Fe3PtNi2 (Cmmm)

The starting structure is that of NiFe (P4/mmm), with 1/3 of the Ni replaced by Pt in one ordered arrangement.

PBE: plane-wave DFT (VASP), gave the structure
SevenNet-0: machine-learned potential, relaxed for itself

Computing times, on virtual CPUs of a shared server
Method | k-points | One run
PBE (VASP) | 12×12×11 | 3.9 min on 8 CPUs
SevenNet-0 | n/a | under 1 s on 1 CPU
One run is the wall time to compute the 6-atom cell from scratch, at fixed geometry with those k-points, plus any analysis of its bands, orbitals and charges, which differs between methods.

The density of states is a broadened average over interpolated bands, and can be 20% or more from the value at the Fermi level itself. Bulk Fe3PtNi2 was computed with parallel spins. At its relaxed geometry under PBE, one antiparallel start ends about 215 meV per magnetic atom higher, and no other order was tried.

Property | PBE | SevenNet-0
Formation energy (eV/atom) | −0.130 | −0.076
Spin moment per atom (μB) | 1.63 | n/a
Volume per atom (Å³) | 12.23 | 11.98
Bulk modulus (GPa) | n/a | 159
Density of states at E_F (states/eV per atom) | 0.62 | n/a

It has no band gap in PBE, and the states at the Fermi level are mainly Fe d and Ni d.

At 0 K, SevenNet-0 finds no imaginary vibration in a supercell of 48 atoms.

data_Fe3PtNi2
_symmetry_space_group_name_H-M 'Cmmm'
_symmetry_Int_Tables_number 65
_cell_length_a 3.664
_cell_length_b 10.864
_cell_length_c 3.687
_cell_angle_alpha 90
_cell_angle_beta 90
_cell_angle_gamma 90
loop_
_atom_site_label
_atom_site_fract_x
_atom_site_fract_y
_atom_site_fract_z
Fe1 0 0.328 0
Fe2 0 0 0
Ni1 0 0.1708 0.5
Pt1 0 0.5 0.5